Relaxed structures: TiMoS4

In TiMoS4, one Ti atom in 4 was replaced by Nb, In or Sb. All runs used one cell of 24 atoms, in which the atoms and the lattice relaxed.

Nb substituting for Ti in TiMoS4 (P-6m2), 1 in 4, relaxed in r2SCAN+D3(BJ) (VASP):
{"group": "P-6m2", "cell": {"a": 6.487, "c": 12.175}, "sites": [["Mo", "1e", "2/3", "1/3", 0], ["Mo", "3j", 0.1667, 0.3334, 0], ["Nb", "1b", 0, 0, 0.5], ["S", "2g", 0, 0, 0.1256], ["S", "2i", "2/3", "1/3", 0.3751], ["S", "6n", 0.1678, 0.3356, 0.3737], ["S", "6n", 0.5, 0, 0.1255], ["Ti", "3k", 0.5003, 0.0007, 0.5]]}

Nb substituting for Ti in TiMoS4 (P-6m2), 1 in 4, relaxed in PBE+D3(BJ) (GPAW):
{"group": "P-6m2", "cell": {"a": 6.436, "c": 11.9}, "sites": [["Mo", "1e", "2/3", "1/3", 0], ["Mo", "3j", 0.1667, 0.3333, 0], ["Nb", "1b", 0, 0, 0.5], ["S", "2g", 0, 0, 0.1295], ["S", "2i", "2/3", "1/3", 0.3711], ["S", "6n", 0.168, 0.3359, 0.3696], ["S", "6n", 0.5, 0, 0.1294], ["Ti", "3k", 0.5005, 0.0009, 0.5]]}

In substituting for Ti in TiMoS4 (P-6m2), 1 in 4, relaxed in r2SCAN+D3(BJ) (VASP):
{"group": "P-6m2", "cell": {"a": 6.536, "c": 12.181}, "sites": [["In", "1b", 0, 0, 0.5], ["Mo", "1e", "2/3", "1/3", 0], ["Mo", "3j", 0.1667, 0.3334, 0], ["S", "2g", 0, 0, 0.1249], ["S", "2i", "2/3", "1/3", 0.3765], ["S", "6n", 0.1779, 0.3558, 0.3703], ["S", "6n", 0.5002, 0.0003, 0.1248], ["Ti", "3k", 0.0012, 0.5006, 0.5]]}

In substituting for Ti in TiMoS4 (P-6m2), 1 in 4, relaxed in PBE+D3(BJ) (GPAW):
{"group": "P-6m2", "cell": {"a": 6.486, "c": 11.938}, "sites": [["In", "1b", 0, 0, 0.5], ["Mo", "1e", "2/3", "1/3", 0], ["Mo", "3j", 0.1667, 0.3334, 0], ["S", "2g", 0, 0, 0.1286], ["S", "2i", "2/3", "1/3", 0.3727], ["S", "6n", 0.1784, 0.3569, 0.366], ["S", "6n", 0.5002, 0.0005, 0.1284], ["Ti", "3k", 0.0008, 0.5004, 0.5]]}

Sb substituting for Ti in TiMoS4 (P-6m2), 1 in 4, relaxed in r2SCAN+D3(BJ) (VASP):
{"group": "P-6m2", "cell": {"a": 6.554, "c": 12.177}, "sites": [["Mo", "1e", "2/3", "1/3", 0], ["Mo", "3j", 0.1667, 0.3334, 0], ["S", "2g", 0, 0, 0.1248], ["S", "2i", "2/3", "1/3", 0.3764], ["S", "6n", 0.1767, 0.3535, 0.3712], ["S", "6n", 0.5001, 0.0002, 0.1247], ["Sb", "1b", 0, 0, 0.5], ["Ti", "3k", 0.5003, 0.0006, 0.5]]}

Sb substituting for Ti in TiMoS4 (P-6m2), 1 in 4, relaxed in PBE+D3(BJ) (GPAW):
{"group": "P-6m2", "cell": {"a": 6.511, "c": 11.89}, "sites": [["Mo", "1e", "2/3", "1/3", 0], ["Mo", "3j", 0.1667, 0.3335, 0], ["S", "2g", 0, 0, 0.1287], ["S", "2i", "2/3", "1/3", 0.3723], ["S", "6n", 0.1778, 0.3556, 0.3667], ["S", "6n", 0.5002, 0.0004, 0.1286], ["Sb", "1b", 0, 0, 0.5], ["Ti", "3k", 0.5006, 0.0011, 0.5]]}
